Relaxed structures: PbSnSe2Te

One point defect at a time was put into PbSnSe2Te: Pb-on-Sn antisite; Te vacancy; Pb vacancy. The perfect cell has 35 atoms. Its lattice was held, and the atoms relaxed.

A neutral Pb-on-Sn antisite in PbSnSe2Te (R3m), 35-atom cell, relaxed in rVV10:
{"group": "R3", "cell": {"a": 11.207, "c": 29.119}, "sites": [["Pb", "3a", 0, 0, 0.0314], ["Pb", "3a", 0, 0, 0.8302], ["Pb", "9b", 0.047, 0.8094, 0.6992], ["Pb", "9b", 0.1451, 0.4275, 0.031], ["Se", "3a", 0, 0, 0.4404], ["Se", "3a", 0, 0, 0.6456], ["Se", "9b", 0.0468, 0.81, 0.1078], ["Se", "9b", 0.0539, 0.8121, 0.3103], ["Se", "9b", 0.1299, 0.4129, 0.4388], ["Se", "9b", 0.1448, 0.4286, 0.644], ["Sn", "9b", 0.0477, 0.8092, 0.498], ["Sn", "9b", 0.1413, 0.4277, 0.8318], ["Te", "3a", 0, 0, 0.2236], ["Te", "9b", 0.049, 0.8026, 0.8923], ["Te", "9b", 0.1432, 0.4311, 0.2242]]}

A neutral Te vacancy in PbSnSe2Te (R3m), 35-atom cell, relaxed in rVV10:
{"group": "R3", "cell": {"a": 11.207, "c": 29.119}, "sites": [["Pb", "3a", 0, 0, 0.4607], ["Pb", "9b", 0.0452, 0.8064, 0.1246], ["Pb", "9b", 0.1441, 0.4293, 0.4603], ["Se", "3a", 0, 0, 0.0696], ["Se", "3a", 0, 0, 0.8706], ["Se", "9b", 0.0455, 0.8109, 0.5361], ["Se", "9b", 0.0466, 0.8141, 0.7384], ["Se", "9b", 0.1434, 0.429, 0.0724], ["Se", "9b", 0.1475, 0.4297, 0.8695], ["Sn", "3a", 0, 0, 0.2647], ["Sn", "9b", 0.0461, 0.8103, 0.9295], ["Sn", "9b", 0.1277, 0.4093, 0.2542], ["Te", "9b", 0.052, 0.8065, 0.3217], ["Te", "9b", 0.1396, 0.4231, 0.655]]}

A neutral Pb vacancy in PbSnSe2Te (R3m), 35-atom cell, relaxed in rVV10:
34
Lattice="-2.118 -11.0052 0 8.4718 -7.3368 0 4.2359 4.8912 9.7065" pbc="T T T"
Se 2.085 -3.666 0.058
Se 4.227 -14.804 0.399
Se 2.256 -10.952 0.413
Se 6.25 -10.913 0.417
Se 4.213 -7.496 0.399
Se -0.112 -7.272 0.407
Se 8.575 -7.284 0.413
Sn 4.268 -4.976 1.788
Sn -0.085 -4.889 1.802
Sn 2.164 -1.151 1.813
Sn 6.349 -15.898 2.13
Sn 4.139 -12.184 2.179
Sn 6.354 -8.662 2.177
Sn 2.207 -8.511 2.174
Te 6.356 -13.382 3.772
Te 6.277 -6.141 3.759
Te 2.171 1.183 3.764
Te 4.233 -9.786 3.917
Te 8.57 -9.855 3.997
Te 2.14 -5.976 3.98
Te 4.112 -2.514 3.985
Se 8.826 -14.379 5.634
Se 8.511 -7.789 5.673
Se 5.93 -3.487 5.678
Se 6.325 -11.061 6.428
Se 4.287 -7.326 6.42
Se 4.192 0.045 6.416
Se 2.116 -3.667 6.65
Pb 8.419 -12.382 7.9
Pb 6.448 -8.554 7.863
Pb 10.479 -8.439 7.9
Pb 4.387 -4.862 7.903
Pb 6.298 -1.313 7.865
Pb 4.169 2.53 7.859
